Relaxed structures: YbVO4

In YbVO4, every V atom was replaced by Nb, Sb, Ta or Bi. Each began in the structure of YbVO4, and the atoms and the lattice relaxed within its symmetry.

YbVO4 (I41/amd), relaxed in HSE06 (VASP):
{"group": "I4_1/amd", "origin": 2, "cell": {"a": 7.002, "c": 6.193}, "sites": [["O", "16h", 0, 0.064, 0.6995], ["V", "4a", 0, 0.25, 0.875], ["Yb", "4b", 0, 0.25, 0.375]]}

YbVO4 (I41/amd), relaxed in PBEsol (VASP):
{"group": "I4_1/amd", "origin": 2, "cell": {"a": 6.995, "c": 6.171}, "sites": [["O", "16h", 0, 0.0627, 0.6975], ["V", "4a", 0, 0.25, 0.875], ["Yb", "4b", 0, 0.25, 0.375]]}

YbVO4 (I41/amd), relaxed in r2SCAN (VASP):
{"group": "I4_1/amd", "origin": 2, "cell": {"a": 7.003, "c": 6.215}, "sites": [["O", "16h", 0, 0.0628, 0.6985], ["V", "4a", 0, 0.25, 0.875], ["Yb", "4b", 0, 0.25, 0.375]]}

YbNbO4 (I41/amd), relaxed in PBEsol (VASP):
{"group": "I4_1/amd", "origin": 2, "cell": {"a": 7.11, "c": 6.546}, "sites": [["Nb", "4a", 0, 0.25, 0.875], ["O", "16h", 0, 0.0552, 0.6901], ["Yb", "4b", 0, 0.25, 0.375]]}

YbNbO4 (I41/amd), relaxed in r2SCAN (VASP):
{"group": "I4_1/amd", "origin": 2, "cell": {"a": 7.116, "c": 6.601}, "sites": [["Nb", "4a", 0, 0.25, 0.875], ["O", "16h", 0, 0.055, 0.6916], ["Yb", "4b", 0, 0.25, 0.375]]}

YbSbO4 (I41/amd), relaxed in PBEsol (VASP):
{"group": "I4_1/amd", "origin": 2, "cell": {"a": 7.092, "c": 6.672}, "sites": [["O", "16h", 0, 0.0601, 0.6766], ["Sb", "4a", 0, 0.25, 0.875], ["Yb", "4b", 0, 0.25, 0.375]]}

YbSbO4 (I41/amd), relaxed in r2SCAN (VASP):
{"group": "I4_1/amd", "origin": 2, "cell": {"a": 7.091, "c": 6.693}, "sites": [["O", "16h", 0, 0.0597, 0.6801], ["Sb", "4a", 0, 0.25, 0.875], ["Yb", "4b", 0, 0.25, 0.375]]}

YbTaO4 (I41/amd), relaxed in HSE06 (VASP):
{"group": "I4_1/amd", "origin": 2, "cell": {"a": 7.128, "c": 6.617}, "sites": [["O", "16h", 0, 0.0541, 0.6936], ["Ta", "4a", 0, 0.25, 0.875], ["Yb", "4b", 0, 0.25, 0.375]]}

YbTaO4 (I41/amd), relaxed in PBEsol (VASP):
{"group": "I4_1/amd", "origin": 2, "cell": {"a": 7.123, "c": 6.571}, "sites": [["O", "16h", 0, 0.0538, 0.6909], ["Ta", "4a", 0, 0.25, 0.875], ["Yb", "4b", 0, 0.25, 0.375]]}

YbTaO4 (I41/amd), relaxed in r2SCAN (VASP):
{"group": "I4_1/amd", "origin": 2, "cell": {"a": 7.127, "c": 6.622}, "sites": [["O", "16h", 0, 0.0536, 0.6926], ["Ta", "4a", 0, 0.25, 0.875], ["Yb", "4b", 0, 0.25, 0.375]]}

YbBiO4 (I41/amd), relaxed in PBEsol (VASP):
{"group": "I4_1/amd", "origin": 2, "cell": {"a": 7.166, "c": 6.9}, "sites": [["Bi", "4a", 0, 0.25, 0.875], ["O", "16h", 0, 0.0602, 0.6617], ["Yb", "4b", 0, 0.25, 0.375]]}

YbBiO4 (I41/amd), relaxed in r2SCAN (VASP):
{"group": "I4_1/amd", "origin": 2, "cell": {"a": 7.169, "c": 6.942}, "sites": [["Bi", "4a", 0, 0.25, 0.875], ["O", "16h", 0, 0.0597, 0.6649], ["Yb", "4b", 0, 0.25, 0.375]]}

YbBiO4 (I41/amd), held on the lattice of YbVO4, relaxed in HSE06 (VASP):
{"group": "I4_1/amd", "origin": 2, "cell": {"a": 7.002, "c": 6.193}, "sites": [["Bi", "4a", 0, 0.25, 0.875], ["O", "16h", 0, 0.0512, 0.6673], ["Yb", "4b", 0, 0.25, 0.375]]}

YbBiO4 (I41/amd), held on the lattice of YbVO4, relaxed in PBEsol (VASP):
{"group": "I4_1/amd", "origin": 2, "cell": {"a": 6.995, "c": 6.171}, "sites": [["Bi", "4a", 0, 0.25, 0.875], ["O", "16h", 0, 0.0506, 0.663], ["Yb", "4b", 0, 0.25, 0.375]]}

YbBiO4 (I41/amd), held on the lattice of YbVO4, relaxed in r2SCAN (VASP):
{"group": "I4_1/amd", "origin": 2, "cell": {"a": 7.003, "c": 6.215}, "sites": [["Bi", "4a", 0, 0.25, 0.875], ["O", "16h", 0, 0.0509, 0.6653], ["Yb", "4b", 0, 0.25, 0.375]]}
